Relaxed structures: Ga2B4N5As

Hydrostatic pressure was applied to Ga2B4N5As. The atoms and the lattice relaxed at each pressure.

Ga2B4N5As (P3m1), at 0.5 GPa, relaxed in PBE+D3(BJ) (VASP):
{"group": "P3m1", "cell": {"a": 2.582, "c": 22.148}, "sites": [["As", "1b", "1/3", "2/3", 0.3779], ["B", "1a", 0, 0, 0.6819], ["B", "1b", "1/3", "2/3", 0.1174], ["B", "1b", "1/3", "2/3", 0.5353], ["B", "1b", "1/3", "2/3", 0.8286], ["Ga", "1a", 0, 0, 0.233], ["Ga", "1a", 0, 0, 0.9907], ["N", "1b", "1/3", "2/3", 0.0493], ["N", "1b", "1/3", "2/3", 0.6818], ["N", "1c", "2/3", "1/3", 0.1401], ["N", "1c", "2/3", "1/3", 0.5354], ["N", "1c", "2/3", "1/3", 0.8285]]}

Ga2B4N5As (P3m1), at 1 GPa, relaxed in PBE+D3(BJ) (VASP):
{"group": "P3m1", "cell": {"a": 2.578, "c": 21.946}, "sites": [["As", "1b", "1/3", "2/3", 0.3792], ["B", "1a", 0, 0, 0.6806], ["B", "1b", "1/3", "2/3", 0.1177], ["B", "1b", "1/3", "2/3", 0.5356], ["B", "1b", "1/3", "2/3", 0.829], ["Ga", "1a", 0, 0, 0.2343], ["Ga", "1a", 0, 0, 0.989], ["N", "1b", "1/3", "2/3", 0.049], ["N", "1b", "1/3", "2/3", 0.6806], ["N", "1c", "2/3", "1/3", 0.1406], ["N", "1c", "2/3", "1/3", 0.5356], ["N", "1c", "2/3", "1/3", 0.8288]]}

Ga2B4N5As (P3m1), at 1.5 GPa, relaxed in PBE+D3(BJ) (VASP):
{"group": "P3m1", "cell": {"a": 2.576, "c": 21.768}, "sites": [["As", "1b", "1/3", "2/3", 0.3796], ["B", "1a", 0, 0, 0.6829], ["B", "1b", "1/3", "2/3", 0.1166], ["B", "1b", "1/3", "2/3", 0.5369], ["B", "1b", "1/3", "2/3", 0.828], ["Ga", "1a", 0, 0, 0.234], ["Ga", "1a", 0, 0, 0.987], ["N", "1b", "1/3", "2/3", 0.0474], ["N", "1b", "1/3", "2/3", 0.6828], ["N", "1c", "2/3", "1/3", 0.1398], ["N", "1c", "2/3", "1/3", 0.5371], ["N", "1c", "2/3", "1/3", 0.8278]]}
